Au5In2Sb2 (P-3m1)

The starting structure is a calculated one from the Alexandria database (agm003316570).

The geometry is from r2SCAN (our DFT code, 500 eV cutoff) under symmetry constraints. Values from PBEsol (our DFT code) follow a separate relaxation.

Computing times, on virtual CPUs of a shared AMD EPYC server
Method | k-points | One run
r2SCAN (our DFT code) | 9×9×2 | 56 s on 1 CPU
r2SCAN (VASP) | 9×9×2 | not given
PBEsol (our DFT code) | 9×9×2 | 34 s on 1 CPU
One run is the wall time to compute the 9-atom cell from scratch, at fixed geometry with those k-points, plus any analysis of its bands, orbitals and charges, which differs between methods.

The density of states is a broadened average over interpolated bands, and can be 20% or more from the value at the Fermi level itself.

Property | Method and value
Formation energy (eV/atom) | r2SCAN gives −0.086, PBEsol gives −0.056
Volume per atom (Å³) | r2SCAN gives 22.64, PBEsol gives 21.94
Density of states at E_F (states/eV per atom) | r2SCAN gives 0.41, PBEsol gives 0.40
Highest phonon at Γ (cm⁻¹) | PBEsol gives 137

It has no band gap in r2SCAN. The machine-learned potential PET-OMAD-S has no result, as it relaxes the parent to another structure.

The crystal is trigonal (P-3m1). Its primitive cell in POSCAR format:
Au5In2Sb2
1.0
4.053 0 0
-2.0265 3.51 0
0 0 14.3257
In Sb Au
2 2 5
Direct
0 0 0.341
0 0 0.659
0.3333 0.6667 0.8874
0.6667 0.3333 0.1126
0 0 0
0.3333 0.6667 0.2267
0.6667 0.3333 0.7733
0.3333 0.6667 0.5524
0.6667 0.3333 0.4476